Crystal record: MoPtSe4 (Cmmm)

This crystal was modelled from WVSe4 (Cmmm; itself made from VO2 by substitution) by replacing W by Mo, then replacing V by Pt.

PBE: plane-wave DFT (VASP), gave the structure
SevenNet-l3i5: machine-learned potential, relaxed for itself
r2SCAN+rVV10: meta-GGA DFT (VASP), at the PBE geometry

Computing times, on virtual CPUs of a shared server
Method | k-points | One run
PBE (VASP) | 6×6×11 | 3.3 min on 2 CPUs
r2SCAN+rVV10 (VASP) | 6×6×11 | 5.5 min on 4 CPUs
SevenNet-l3i5 | n/a | under 1 s on 1 CPU
One run is the wall time to compute the 6-atom cell from scratch, at fixed geometry with those k-points, plus any analysis of its bands, orbitals and charges, which differs between methods.

The cell's proportions changed by 23% as it relaxed. A machine-learned potential finds that this structure, once disturbed, distorts and gains at least 151 meV per atom. The density of states is a broadened average over interpolated bands, and can be 20% or more from the value at the Fermi level itself. Bulk MoPtSe4 was computed with parallel spins. At its relaxed geometry under PBE, one antiparallel start ends about 15 meV per magnetic atom higher, and no other order was tried.

The crystal is orthorhombic (Cmmm). Its primitive cell in POSCAR format:
MoPtSe4
1.0
4.1058 -4.1508 0
4.1058 4.1508 0
0 0 3.9357
Pt Se Mo
1 4 1
Direct
0 0 0
0.6932 0.3068 0
0.3068 0.6932 0
0.8042 0.8042 0.5
0.1958 0.1958 0.5
0.5 0.5 0.5

At 0 K, SevenNet-l3i5 finds it unstable, with imaginary vibration at the zone centre (down to 53i cm⁻¹).

Formation energy (eV/atom): PBE gives −0.136, SevenNet-l3i5 gives −0.201
Spin moment per atom (μB): PBE gives 0.12, r2SCAN+rVV10 gives 0.17
Volume per atom (Å³): PBE gives 22.36, SevenNet-l3i5 gives 22.80
Density of states at E_F (states/eV per atom): PBE gives 0.79, r2SCAN+rVV10 gives 0.57

It has no band gap in PBE, and the states at the Fermi level are mainly Se p and Mo d.